Relaxed structures: BaCaMn2O6

In BaCaMn2O6, every Mn atom was replaced by Ti or V. Each began in the structure of BaCaMn2O6, and the atoms and the lattice relaxed within its symmetry.

BaCaV2O6 (P-6m2), held on the lattice of BaCaMn2O6, spin-polarized, relaxed in PBE (VASP):
{"group": "P-6m2", "cell": {"a": 5.568, "c": 4.9}, "sites": [["Ba", "1d", "1/3", "2/3", 0.5], ["Ca", "1e", "2/3", "1/3", 0], ["O", "3j", 0.1561, 0.3122, 0], ["O", "3k", 0.3131, 0.1566, 0.5], ["V", "2g", 0, 0, 0.2502]]}
